Relaxed structures: MnFe2Cd

In MnFe2Cd, one Mn atom in 8 was replaced by Mg or Mo. All runs used one cell of 32 atoms, in which the atoms and the lattice relaxed.

MnFe2Cd (P4/mmm), spin-polarized, relaxed in r2SCAN:
{"group": "P4/mmm", "cell": {"a": 3.825, "c": 4.016}, "sites": [["Cd", "1c", 0.5, 0.5, 0], ["Fe", "2e", 0, 0.5, 0.5], ["Mn", "1a", 0, 0, 0]]}

MnFe2Cd (P4/mmm), spin-polarized, relaxed in PBEsol:
{"group": "P4/mmm", "cell": {"a": 3.706, "c": 3.967}, "sites": [["Cd", "1c", 0.5, 0.5, 0], ["Fe", "2e", 0, 0.5, 0.5], ["Mn", "1a", 0, 0, 0]]}

Mg substituting for Mn in MnFe2Cd (P4/mmm), 1 in 8, spin-polarized, relaxed in r2SCAN:
{"group": "I4/mmm", "cell": {"a": 10.815, "c": 8.107}, "sites": [["Cd", "8i", 0, 0.2515, 0], ["Cd", "8j", 0, 0.2504, 0.5], ["Fe", "16k", 0.1264, 0.3736, 0.25], ["Fe", "16m", 0.1284, 0.1284, 0.2532], ["Mg", "2a", 0, 0, 0], ["Mn", "2b", 0, 0, 0.5], ["Mn", "4c", 0, 0.5, 0], ["Mn", "8h", 0.2489, 0.2489, 0]]}

Mg substituting for Mn in MnFe2Cd (P4/mmm), 1 in 8, spin-polarized, relaxed in PBEsol:
{"group": "I4/mmm", "cell": {"a": 10.528, "c": 7.937}, "sites": [["Cd", "8i", 0, 0.252, 0], ["Cd", "8j", 0, 0.2507, 0.5], ["Fe", "16k", 0.1244, 0.3756, 0.25], ["Fe", "16m", 0.1315, 0.1315, 0.2533], ["Mg", "2a", 0, 0, 0], ["Mn", "2b", 0, 0, 0.5], ["Mn", "4c", 0, 0.5, 0], ["Mn", "8h", 0.2493, 0.2493, 0]]}

Mo substituting for Mn in MnFe2Cd (P4/mmm), 1 in 8, spin-polarized, relaxed in r2SCAN:
{"group": "I4/mmm", "cell": {"a": 10.91, "c": 7.949}, "sites": [["Cd", "8i", 0, 0.2534, 0], ["Cd", "8j", 0, 0.2494, 0.5], ["Fe", "16k", 0.1258, 0.3742, 0.25], ["Fe", "16m", 0.1251, 0.1251, 0.2476], ["Mn", "2b", 0, 0, 0.5], ["Mn", "4c", 0, 0.5, 0], ["Mn", "8h", 0.2496, 0.2496, 0.5], ["Mo", "2a", 0, 0, 0]]}

Mo substituting for Mn in MnFe2Cd (P4/mmm), 1 in 8, spin-polarized, relaxed in PBEsol (doubtful):
{"group": "I4/mmm", "cell": {"a": 10.565, "c": 7.759}, "sites": [["Cd", "8i", 0, 0.2563, 0], ["Cd", "8j", 0, 0.2485, 0.5], ["Fe", "16k", 0.1253, 0.3748, 0.25], ["Fe", "16m", 0.125, 0.125, 0.2447], ["Mn", "2b", 0, 0, 0.5], ["Mn", "4c", 0, 0.5, 0], ["Mn", "8h", 0.2498, 0.2498, 0], ["Mo", "2a", 0, 0, 0]]}
